Monoclinic CdTiSi2O7 from first principles

This crystal was modelled from CdSnSi2O7 (C2; itself made from In2Si2O7 by substitution) by replacing Sn by Ti.

The geometry is from PBE (VASP, 520 eV cutoff) under symmetry constraints. Single-point runs followed with the hybrid PBE0 (VASP) and r2SCAN (VASP). Values from the machine-learned potential MACE-MPA-0 follow a separate relaxation.

Computing times, on virtual CPUs of a shared server
Method | k-points | One run
PBE (VASP) | 5×5×6 | 7 min on 1 CPU
r2SCAN (VASP) | 5×5×6 | 4.6 min on 4 CPUs
PBE0 (VASP) | 3×3×3 | 4 min on 12 CPUs
MACE-MPA-0 | n/a | under 1 s on 1 CPU
One run is the wall time to compute the 11-atom cell from scratch, at fixed geometry with those k-points, plus any analysis of its bands, orbitals and charges, which differs between methods.

The PBE0 k-mesh misses a band edge, which was reached by a step of 0.13 eV along the PBE bands.

The crystal is monoclinic (C2). Its primitive cell in fractional coordinates:
a, b, c = 5.383, 5.383, 4.681 Å; α, β, γ = 97.8°, 97.8°, 101.89°
O 0.8735 0.5876 0.8053
O 0.4124 0.1265 0.1947
O 0.9983 0.3296 0.243
O 0.6704 0.0017 0.757
O 0.074 0.926 0.5
O 0.6162 0.6216 0.2793
O 0.3784 0.3838 0.7207
Si 0.2163 0.2047 0.4171
Si 0.7953 0.7837 0.5829
Cd 0.2857 0.7143 0
Ti 0.6795 0.3205 0

Ti has 6 O at 1.91 to 2.06 Å; Cd has 4 O at 2.21 to 2.24 Å; Si has 4 O at 1.63 to 1.66 Å.

Property | Method and value
Band gap (eV) | PBE gives 2.86, PBE0 gives 5.23, r2SCAN gives 3.22
Formation energy (eV/atom) | PBE gives −2.546, MACE-MPA-0 gives −2.704
Volume per atom (Å³) | PBE gives 11.78, MACE-MPA-0 gives 11.82

In PBE the gap is indirect; the valence edge is mainly O p; the conduction edge is mainly Ti d.

At 0 K, MACE-MPA-0 finds it unstable against strain.